Li2Ba2ZrS5 (C2/m)

The starting structure is a calculated one, made by putting other elements into a structure from the Materials Project or the Crystallography Open Database and relaxing it with the learned potential PET-OMat.

How was it computed?
We optimised the atoms and lattice with plane-wave HSE06 in our DFT code, keeping the symmetry. We then ran the hybrid HISS+SOC (our DFT code) on the result. For comparison we relaxed it with r2SCAN (our DFT code).

Computing times, on virtual CPUs of a shared AMD EPYC server
Method | k-points | One run
HSE06 (our DFT code) | 6×6×6 | 51 s on 6 CPUs
HSE06 (VASP) | 4×4×4 | not given
r2SCAN (our DFT code) | 6×6×6 | 87 s on 1 CPU
r2SCAN+rVV10 (our DFT code) | 6×6×6 | 38 s on 1 CPU
HISS+SOC (our DFT code) | 4×4×4 | 2.5 min on 6 CPUs
One run is the wall time to compute the 10-atom cell from scratch, at fixed geometry with those k-points, plus any analysis of its bands, orbitals and charges, which differs between methods. Semilocal runs correct the energies, forces and stresses of HSE06 (VASP) and HISS+SOC (our DFT code) for a coarse k-mesh, and a single run's time leaves them out.

The formation energy's elemental references include the S8 molecule. HISS is a doubly range-separated hybrid on PBE, with exact exchange only at middle range.

Where are the atoms?
data_Li2Ba2ZrS5
_symmetry_space_group_name_H-M 'C2/m'
_symmetry_Int_Tables_number 12
_cell_length_a 13.624
_cell_length_b 4.012
_cell_length_c 9.715
_cell_angle_alpha 90
_cell_angle_beta 118.44
_cell_angle_gamma 90
loop_
_atom_site_label
_atom_site_fract_x
_atom_site_fract_y
_atom_site_fract_z
Li1 0.5686 0 0.3189
S1 0 0.5 0.5
S2 0.1499 0 0.2823
S3 0.3987 0 0.0602
Zr1 0 0 0
Ba1 0.1739 0 0.7231

What does the calculation predict?
Band gap (eV): HSE06 gives 1.93, r2SCAN gives 1.36, HISS+SOC gives 2.30
Formation energy (eV/atom): HSE06 gives −1.937, r2SCAN gives −2.038
Volume per atom (Å³): HSE06 gives 23.35, r2SCAN gives 23.48
Harmonic-mean electron mass (m_e): r2SCAN gives 0.575, HISS+SOC gives 0.535

In HSE06 the gap is indirect; the valence edge is mainly S p; the conduction edge is mainly Zr d.

What is known of its stability?
At 0 K, PBEsol in our DFT code finds no imaginary vibration at the zone centre, though the machine-learned potential PET-OMat-S finds it unstable, with imaginary vibration at the zone centre (down to 50i cm⁻¹).